Relaxed structures: Mg3Zn2O5

Films of Mg3Zn2O5 with (001) faces were cut to different thicknesses. Each has the bulk's composition, and bare surfaces. Indices refer to the conventional cell of the ordered crystal (Immm). On the cubic axes of the simpler crystal in which Mg and Zn aren't told apart, (001) is of the type {110}. The in-plane lattice was held at the bulk's, and all atoms relaxed.

Mg3Zn2O5 (Immm), relaxed in PBEsol (GPAW):
{"group": "Immm", "cell": {"a": 2.999, "b": 4.235, "c": 14.979}, "sites": [["Mg", "2c", 0, 0, 0.5], ["Mg", "4i", 0, 0, 0.3011], ["O", "2b", 0, 0.5, 0.5], ["O", "4j", 0, 0.5, 0.0997], ["O", "4j", 0, 0.5, 0.2974], ["Zn", "4i", 0, 0, 0.1011]]}

The (001) surface of Mg3Zn2O5 (Immm), 7.5 Å film, relaxed in PBEsol (GPAW):
10
Lattice="4.2349 0 0 0 2.9988 0 0 0 19.0737" pbc="T T F"
O 2.117 0 6.541
Mg 0 0 6.692
Zn 2.117 1.499 7.947
O 0 1.499 8.023
Mg 0 0 9.537
O 2.117 0 9.537
O 0 1.499 11.051
Zn 2.117 1.499 11.127
Mg 0 0 12.382
O 2.117 0 12.532

The (001) surface of Mg3Zn2O5 (Immm), 15.0 Å film, relaxed in PBEsol (GPAW):
20
Lattice="4.2349 0 0 0 2.9988 0 0 0 26.5611" pbc="T T F"
O 2.117 0 6.535
Mg 0 0 6.697
Zn 2.117 1.499 7.924
O 0 1.499 8.018
O 2.117 0 9.536
Mg 0 0 9.57
O 0 1.499 11.027
Zn 2.117 1.499 11.03
Mg 0 0 12.525
O 2.117 0 12.569
O 0 1.499 13.992
Mg 2.117 1.499 14.036
Zn 0 0 15.531
O 2.117 0 15.534
O 0 1.499 17.025
Mg 2.117 1.499 16.991
O 2.117 0 18.543
Zn 0 0 18.637
Mg 2.117 1.499 19.865
O 0 1.499 20.026

The (001) surface of Mg3Zn2O5 (Immm), 22.5 Å film, relaxed in PBEsol (GPAW):
30
Lattice="4.2349 0 0 0 2.9988 0 0 0 34.0484" pbc="T T F"
O 2.117 0 6.533
Mg 0 0 6.695
Zn 2.117 1.499 7.923
O 0 1.499 8.016
O 2.117 0 9.534
Mg 0 0 9.567
O 0 1.499 11.025
Zn 2.117 1.499 11.029
Mg 0 0 12.519
O 2.117 0 12.567
O 0 1.499 13.989
Mg 2.117 1.499 14.041
Zn 0 0 15.51
O 2.117 0 15.53
O 0 1.499 17.024
Mg 2.117 1.499 17.024
Zn 0 0 18.538
O 2.117 0 18.519
Mg 2.117 1.499 20.007
O 0 1.499 20.059
Mg 0 0 21.529
O 2.117 0 21.482
O 0 1.499 23.023
Zn 2.117 1.499 23.019
Mg 0 0 24.481
O 2.117 0 24.514
O 0 1.499 26.032
Zn 2.117 1.499 26.126
Mg 0 0 27.354
O 2.117 0 27.515
